Crystal record: Li2CrOF4 (Cmcm)

The starting structure is that of Li2VOF4 (Cmcm), with V replaced by Cr.

Method
VASP relaxed the atoms and the lattice in PBE+U, with PBE PAW potentials (Li_sv, O, F, Cr_pv), a 520 eV cutoff, Gaussian smearing of 0.05 eV, U = 3.7 eV on Cr d and 7×7×2 k-points along the computed cell's own vectors. r2SCAN was run once at that geometry, with no U, from the same starting spins. Its potential for Cr has the 3p shell in the core. The spins are collinear and spin–orbit coupling is left out, so no moment has an orbital part. An atom's moment is the part within a sphere round it, so the atoms' moments needn't add up to the cell's. In a test, such moments on V to Ni lay typically 0.2 to 0.4 μB from measured ordered moments. In a test, a search of spin orders like the one below ended with antiparallel spins for three in four known antiferromagnets, and with parallel ones for seven in eight ferromagnets.

Computing times, on virtual CPUs of a shared Intel Xeon server
Method | k-points | Work | Runs | Total CPU time
PBE+U (VASP) | 7×7×2 | 1 cell of 16 atoms, relaxed | 4 | 2.7 h
r2SCAN (VASP) | 7×7×2 | 1 cell of 16 atoms, fixed geometry | 1 | 1.9 h
A total includes any relaxation, mostly from another method's geometry, and further runs for band edges, spin states, other properties or references, whose cells and meshes can differ.

In a metal, r2SCAN tends to overstate moments. The PBE+U formation energy is against the pure elements, each relaxed by the same method but with no U on Cr. It includes the fitted corrections of Wang et al. (2021) that the Materials Project uses: −0.687 eV for each O, −0.462 eV for each F and −1.999 eV for each Cr. In a test on known compounds, such values lay typically 0.05 eV per atom from measured enthalpies, and over 0.18 in one case of ten. It doesn't show whether the crystal is stable against other compounds.

Structure
The crystal is orthorhombic (Cmcm). Its 16-atom cell in JSON:
{"lattice_angstrom": [[1.7989, -5.2102, 0.0], [1.7989, 5.2102, 0.0], [0.0, 0.0, 10.1652]], "species": ["Li", "Li", "Li", "Li", "O", "O", "F", "F", "F", "F", "F", "F", "F", "F", "Cr", "Cr"], "fractional": [[0.8845, 0.1155, 0.5668], [0.8845, 0.1155, 0.9332], [0.1155, 0.8845, 0.4332], [0.1155, 0.8845, 0.0668], [0.6976, 0.3024, 0.75], [0.3024, 0.6976, 0.25], [0.6798, 0.3202, 0.1102], [0.6798, 0.3202, 0.3898], [0.3202, 0.6798, 0.6102], [0.3202, 0.6798, 0.8898], [0.9384, 0.0616, 0.1138], [0.9384, 0.0616, 0.3862], [0.0616, 0.9384, 0.8862], [0.0616, 0.9384, 0.6138], [0.19, 0.81, 0.75], [0.81, 0.19, 0.25]]}

Spin moments in μB, in the same order of atoms:
PBE+U: 0.00 0.00 0.00 0.00 −0.37 −0.37 0.00 0.00 0.00 0.00 0.00 0.00 0.00 0.00 2.39 2.39
r2SCAN: 0.00 0.00 0.00 0.00 −0.28 −0.28 0.01 0.01 0.01 0.01 0.02 0.02 0.02 0.02 2.22 2.22

Results
Property | Method and value
Net spin moment of the 16-atom cell | PBE+U gives 4.00 μB, r2SCAN gives 4.00 μB
Formation energy | PBE+U gives −2.847 eV/atom
Volume | PBE+U gives 11.91 Å³ per atom

In PBE+U the state given has antiparallel spins that don't cancel, and no gap or one of under 0.1 eV. Its spins started with sizes of 4 μB on Cr. The crystal was first relaxed from a start with parallel spins, and one other pattern of signs was then tried at that geometry. The first state is the one given. The other had antiparallel spins that cancel, and lay within 1 meV per atom of Cr of it, above or below. So small a difference leaves the true order open. The relaxation kept the symmetry of the atoms and their starting spins. Any distortions of under 0.02 Å were then averaged out.